Relaxed structures: NiGa2O4

In NiGa2O4, one O atom in 16 (next to 3 Ga and 1 Ni) was replaced by N, F or P. All runs used one cell of 28 atoms, in which the atoms and the lattice relaxed.

NiGa2O4 (Imma), spin-polarized, not the ground state, relaxed in r2SCAN:
{"group": "Imma", "cell": {"a": 5.782, "b": 5.905, "c": 8.248}, "sites": [["Ga", "4a", 0, 0, 0], ["Ga", "4e", 0, 0.25, 0.6325], ["Ni", "4c", 0.25, 0.25, 0.25], ["O", "8h", 0, 0.0072, 0.2372], ["O", "8i", 0.2352, 0.25, 0.001]]}

NiGa2O4 (Imma), spin-polarized, not the ground state, relaxed in r2SCAN+rVV10:
{"group": "Imma", "cell": {"a": 5.766, "b": 5.892, "c": 8.229}, "sites": [["Ga", "4a", 0, 0, 0], ["Ga", "4e", 0, 0.25, 0.6324], ["Ni", "4c", 0.25, 0.25, 0.25], ["O", "8h", 0, 0.0072, 0.2373], ["O", "8i", 0.2352, 0.25, 0.0011]]}

NiGa2O4 (Imma), spin-polarized, not the ground state, relaxed in HISS:
{"group": "Imma", "cell": {"a": 5.759, "b": 5.869, "c": 8.207}, "sites": [["Ga", "4a", 0, 0, 0], ["Ga", "4e", 0, 0.25, 0.6326], ["Ni", "4c", 0.25, 0.25, 0.25], ["O", "8h", 0, 0.006, 0.2367], ["O", "8i", 0.2351, 0.25, 0]]}

NiGa2O4 (Imma), spin-polarized, not the ground state, relaxed in HSE06:
{"group": "Imma", "cell": {"a": 5.791, "b": 5.904, "c": 8.251}, "sites": [["Ga", "4a", 0, 0, 0], ["Ga", "4e", 0, 0.25, 0.6328], ["Ni", "4c", 0.25, 0.25, 0.25], ["O", "8h", 0, 0.0069, 0.2369], ["O", "8i", 0.2351, 0.25, 0.0005]]}

N substituting for O (next to 3 Ga and 1 Ni) in NiGa2O4 (Imma), 1 in 16, spin-polarized, not the ground state, relaxed in r2SCAN:
28
Lattice="-5.8199 0 0.0037 0 -5.8975 0 -0.0053 0 8.1791" pbc="T T T"
O -1.336 -4.423 0.009
O -1.372 -1.474 0.007
N -4.469 -1.474 0.138
Ga -2.912 -4.423 1.047
O -5.814 -2.885 1.998
Ni -4.368 -1.474 2.024
Ni -1.46 -1.474 2.034
O -5.814 -0.064 1.998
O -2.936 -2.887 2.126
O -2.936 -0.062 2.126
Ga -5.807 -4.423 3.036
O -4.295 -1.474 4
O -4.257 -4.423 4.094
O -1.554 -4.423 4.081
Ga -2.907 -2.949 4.095
O -1.563 -1.474 4.071
Ga -2.907 0 4.095
Ga -0.015 -1.474 5.143
O -2.914 -5.864 6.033
O -2.914 -2.982 6.033
Ni -4.36 -4.423 6.136
Ni -1.46 -4.423 6.137
O -5.821 -5.848 6.202
O -5.821 -2.998 6.202
Ga -2.952 -1.474 7.171
O -4.462 -4.423 8.175
Ga -5.794 -2.925 8.18
Ga -5.794 -0.024 8.18

N substituting for O (next to 3 Ga and 1 Ni) in NiGa2O4 (Imma), 1 in 16, spin-polarized, not the ground state, relaxed in PBEsol:
28
Lattice="-5.8138 0 0.0006 0 -5.8992 0 -0.0011 0 8.1764" pbc="T T T"
O -1.375 -1.475 0.015
N -4.468 -1.475 0.147
Ga -2.905 -4.424 1.039
O -5.812 -2.874 1.999
Ni -4.363 -1.475 2.024
Ni -1.457 -1.475 2.033
O -5.812 -0.076 1.999
O -2.927 -2.876 2.119
O -2.927 -0.074 2.119
Ga -5.799 -4.424 3.035
O -4.286 -1.475 3.991
O -4.25 -4.424 4.099
O -1.55 -4.424 4.095
Ga -2.901 -2.949 4.094
O -1.557 -1.475 4.06
Ga -2.901 -0.001 4.094
Ga -0.012 -1.475 5.141
O -2.907 -5.853 6.037
O -2.907 -2.996 6.037
Ni -4.352 -4.424 6.131
Ni -1.456 -4.424 6.132
O -5.814 -5.834 6.188
O -5.814 -3.015 6.188
Ga -2.955 -1.475 7.177
O -4.45 -4.424 8.159
O -1.332 -4.424 8.168
Ga -5.78 -2.922 8.17
Ga -5.78 -0.027 8.17

N substituting for O (next to 3 Ga and 1 Ni) in NiGa2O4 (Imma), 1 in 16, spin-polarized, not the ground state, relaxed in r2SCAN+rVV10:
28
Lattice="-5.8053 0 0.0036 0 -5.8832 0 -0.0052 0 8.1591" pbc="T T T"
O -1.333 -4.412 0.008
O -1.368 -1.471 0.006
N -4.456 -1.471 0.139
Ga -2.905 -4.412 1.043
O -5.8 -2.877 1.994
Ni -4.357 -1.471 2.02
Ni -1.457 -1.471 2.028
O -5.8 -0.065 1.994
O -2.929 -2.879 2.12
O -2.929 -0.062 2.12
Ga -5.792 -4.412 3.03
O -4.284 -1.471 3.99
O -4.246 -4.412 4.084
O -1.55 -4.412 4.072
Ga -2.899 -2.941 4.085
O -1.559 -1.471 4.061
Ga -2.899 0 4.085
Ga -0.015 -1.471 5.129
O -2.907 -5.849 6.019
O -2.907 -2.975 6.019
Ni -4.349 -4.412 6.122
Ni -1.456 -4.412 6.122
O -5.806 -5.833 6.185
O -5.806 -2.992 6.185
Ga -2.944 -1.471 7.154
O -4.452 -4.412 8.155
Ga -5.78 -2.918 8.159
Ga -5.78 -0.024 8.159

F substituting for O (next to 3 Ga and 1 Ni) in NiGa2O4 (Imma), 1 in 16, spin-polarized, not the ground state, relaxed in r2SCAN:
28
Lattice="-5.8432 0 0.0236 0 -5.9536 0 -0.0333 0 8.2938" pbc="T T T"
Ga -0.11 -5.882 0.029
O -4.532 -4.465 0.025
O -1.459 -4.465 0.007
Ga -0.11 -3.049 0.029
O -1.316 -1.488 0.019
Ga -2.996 -4.465 1.14
O -0.01 -2.928 1.955
O -0.01 -0.048 1.955
Ni -4.416 -1.488 2.145
Ni -1.477 -1.488 2.101
O -2.951 -2.918 2.186
O -2.951 -0.059 2.186
Ga -5.854 -4.465 3.081
Ga -2.937 -5.948 4.145
O -1.562 -4.465 4.139
Ga -2.937 -2.982 4.145
O -4.307 -4.465 4.173
O -4.297 -1.488 4.2
O -1.565 -1.488 4.167
Ga -5.841 -1.488 5.284
O -2.928 -5.878 6.107
O -2.928 -3.053 6.107
Ni -1.468 -4.465 6.194
Ni -4.413 -4.465 6.25
O -5.86 -5.923 6.401
O -5.86 -3.007 6.401
Ga -2.766 -1.488 7.057
F -4.343 -1.488 8.228

F substituting for O (next to 3 Ga and 1 Ni) in NiGa2O4 (Imma), 1 in 16, spin-polarized, not the ground state, relaxed in PBEsol:
28
Lattice="-5.8051 0 0.0265 0 -5.968 0 -0.0372 0 8.2894" pbc="T T T"
Ga -0.107 -5.896 0.03
O -4.501 -4.476 0.021
O -1.458 -4.476 0.009
Ga -0.107 -3.056 0.03
O -1.31 -1.492 0.026
Ga -2.98 -4.476 1.158
O -0.011 -2.922 1.954
O -0.011 -0.062 1.954
Ni -4.39 -1.492 2.147
Ni -1.471 -1.492 2.1
O -2.938 -2.911 2.187
O -2.938 -0.073 2.187
Ga -5.817 -4.476 3.068
Ga -2.921 -5.962 4.145
O -1.549 -4.476 4.141
Ga -2.921 -2.99 4.145
O -4.285 -4.476 4.179
O -4.277 -1.492 4.204
O -1.555 -1.492 4.166
Ga -5.808 -1.492 5.301
O -2.913 -5.876 6.108
O -2.913 -3.076 6.108
Ni -1.46 -4.476 6.196
Ni -4.392 -4.476 6.25
O -5.827 -5.929 6.404
O -5.827 -3.023 6.404
Ga -2.732 -1.492 7.024
F -4.304 -1.492 8.2

F substituting for O (next to 3 Ga and 1 Ni) in NiGa2O4 (Imma), 1 in 16, spin-polarized, not the ground state, relaxed in r2SCAN+rVV10:
28
Lattice="-5.826 0 0.0233 0 -5.938 0 -0.0329 0 8.2724" pbc="T T T"
Ga -0.106 -5.868 0.029
O -4.517 -4.454 0.024
Ga -0.106 -3.039 0.029
O -1.313 -1.485 0.022
Ga -2.985 -4.454 1.135
O -0.01 -2.92 1.952
O -0.01 -0.049 1.952
Ni -4.402 -1.485 2.137
Ni -1.472 -1.485 2.096
O -2.941 -2.909 2.179
O -2.941 -0.06 2.179
Ga -5.837 -4.454 3.074
Ga -2.928 -5.932 4.134
O -1.558 -4.454 4.13
Ga -2.928 -2.975 4.134
O -4.294 -4.454 4.163
O -4.283 -1.485 4.187
O -1.559 -1.485 4.155
Ga -5.824 -1.485 5.268
O -2.921 -5.862 6.093
O -2.921 -3.045 6.093
Ni -4.401 -4.454 6.234
Ni -1.464 -4.454 6.179
O -5.843 -5.908 6.383
O -5.843 -2.999 6.383
Ga -2.76 -1.485 7.042
F -4.337 -1.485 8.209
O -1.487 -4.454 8.277

F substituting for O (next to 3 Ga and 1 Ni) in NiGa2O4 (Imma), 1 in 16, spin-polarized, not the ground state, relaxed in HISS:
28
Lattice="-5.8497 0 0.0235 0 -5.9012 0 -0.0334 0 8.2676" pbc="T T T"
Ga -0.112 -5.829 0.029
O -4.54 -4.426 0.029
O -1.454 -4.426 0.008
Ga -0.112 -3.023 0.029
O -1.315 -1.475 0.013
Ga -3 -4.426 1.124
O -0.01 -2.907 1.945
O -0.01 -0.044 1.945
Ni -4.422 -1.475 2.146
Ni -1.479 -1.475 2.094
O -2.954 -2.897 2.174
O -2.954 -0.054 2.174
Ga -5.86 -4.426 3.085
Ga -2.938 -5.894 4.131
O -1.57 -4.426 4.123
Ga -2.938 -2.958 4.131
O -4.304 -4.426 4.157
O -4.294 -1.475 4.182
O -1.568 -1.475 4.152
Ga -5.845 -1.475 5.251
O -2.928 -5.835 6.09
O -2.928 -3.017 6.09
Ni -4.415 -4.426 6.231
Ni -1.47 -4.426 6.17
O -5.867 -5.875 6.382
O -5.867 -2.976 6.382
Ga -2.781 -1.475 7.057
F -4.359 -1.475 8.218

F substituting for O (next to 3 Ga and 1 Ni) in NiGa2O4 (Imma), 1 in 16, spin-polarized, not the ground state, relaxed in HSE06:
28
Lattice="-5.8803 0 0.0221 0 -5.9419 0 -0.0314 0 8.3089" pbc="T T T"
Ga -0.114 -5.869 0.029
O -4.565 -4.456 0.024
O -1.464 -4.456 0.007
Ga -0.114 -3.044 0.029
O -1.322 -1.485 0.017
Ga -3.018 -4.456 1.133
O -0.007 -2.919 1.955
O -0.007 -0.052 1.955
Ni -1.486 -1.485 2.104
O -2.97 -2.91 2.182
Ni -4.442 -1.485 2.154
O -2.97 -0.061 2.182
Ga -5.888 -4.456 3.096
O -1.576 -4.456 4.147
Ga -2.952 -5.935 4.151
O -4.326 -4.456 4.182
Ga -2.952 -2.978 4.151
O -4.318 -1.485 4.195
O -1.577 -1.485 4.169
Ga -5.877 -1.485 5.278
O -2.944 -5.868 6.122
O -2.944 -3.045 6.122
Ni -1.478 -4.456 6.204
Ni -4.439 -4.456 6.261
O -5.897 -5.911 6.413
O -5.897 -3.002 6.413
Ga -2.788 -1.485 7.084
F -4.369 -1.485 8.257

P substituting for O (next to 3 Ga and 1 Ni) in NiGa2O4 (Imma), 1 in 16, spin-polarized, not the ground state, relaxed in r2SCAN:
28
Lattice="-5.9228 0 0.0528 0 -5.966 0 -0.0757 0 8.3584" pbc="T T T"
Ga -0.092 -5.905 0.047
O -1.448 -4.475 0.032
Ga -0.092 -3.044 0.047
O -1.363 -1.492 0.032
P -4.396 -1.492 0.109
Ga -3.058 -4.475 1.122
O -0.056 -2.933 2.082
Ni -1.516 -1.492 2.122
O -0.056 -0.05 2.082
O -3.022 -2.931 2.234
O -3.022 -0.052 2.234
Ni -4.485 -1.492 2.252
Ga -0.034 -4.475 3.134
Ga -2.987 -5.95 4.187
O -4.375 -4.475 4.232
O -1.619 -4.475 4.161
Ga -2.987 -2.999 4.187
O -4.382 -1.492 4.245
O -1.625 -1.492 4.182
Ga -5.958 -1.492 5.32
O -2.948 -5.877 6.104
O -2.948 -3.072 6.104
Ni -1.504 -4.475 6.208
O -0.079 -5.904 6.322
Ni -4.494 -4.475 6.313
O -0.079 -3.045 6.322
Ga -2.764 -1.492 7.074
O -4.669 -4.475 8.393

P substituting for O (next to 3 Ga and 1 Ni) in NiGa2O4 (Imma), 1 in 16, spin-polarized, not the ground state, relaxed in PBEsol:
28
Lattice="-5.9189 0 0.0475 0 -5.9598 0 -0.0681 0 8.3511" pbc="T T T"
Ga -0.099 -5.904 0.033
O -1.448 -4.47 0.019
Ga -0.099 -3.035 0.033
O -1.374 -1.49 0.044
P -4.395 -1.49 0.136
Ga -3.059 -4.47 1.105
O -0.046 -2.913 2.085
Ni -1.508 -1.49 2.121
O -0.046 -0.067 2.085
O -3.013 -2.914 2.222
Ni -4.47 -1.49 2.248
O -3.013 -0.066 2.222
Ga -0.026 -4.47 3.132
Ga -2.983 -5.946 4.182
O -4.366 -4.47 4.235
O -1.612 -4.47 4.167
Ga -2.983 -2.994 4.182
O -4.374 -1.49 4.236
O -1.619 -1.49 4.168
Ga -5.951 -1.49 5.313
O -2.941 -5.855 6.106
O -2.941 -3.085 6.106
Ni -1.499 -4.47 6.198
O -0.076 -5.881 6.312
Ni -4.486 -4.47 6.302
O -0.076 -3.059 6.312
Ga -2.769 -1.49 7.073
O -4.654 -4.47 8.358

P substituting for O (next to 3 Ga and 1 Ni) in NiGa2O4 (Imma), 1 in 16, spin-polarized, not the ground state, relaxed in r2SCAN+rVV10:
28
Lattice="-5.9078 0 0.0525 0 -5.9511 0 -0.0753 0 8.3364" pbc="T T T"
Ga -0.092 -5.892 0.046
O -1.447 -4.463 0.03
Ga -0.092 -3.035 0.046
O -1.359 -1.488 0.034
P -4.379 -1.488 0.107
Ga -3.051 -4.463 1.116
O -0.056 -2.925 2.077
Ni -1.513 -1.488 2.116
O -0.056 -0.051 2.077
O -3.014 -2.924 2.227
Ni -4.474 -1.488 2.246
O -3.014 -0.052 2.227
Ga -0.034 -4.463 3.126
Ga -2.98 -5.934 4.175
O -4.364 -4.463 4.221
O -1.615 -4.463 4.151
Ga -2.98 -2.992 4.175
O -4.37 -1.488 4.235
O -1.62 -1.488 4.172
Ga -5.941 -1.488 5.305
O -2.942 -5.86 6.09
O -2.942 -3.067 6.09
Ni -1.501 -4.463 6.194
O -0.08 -5.889 6.306
Ni -4.483 -4.463 6.297
O -0.08 -3.038 6.306
Ga -2.752 -1.488 7.052
O -4.66 -4.463 8.37
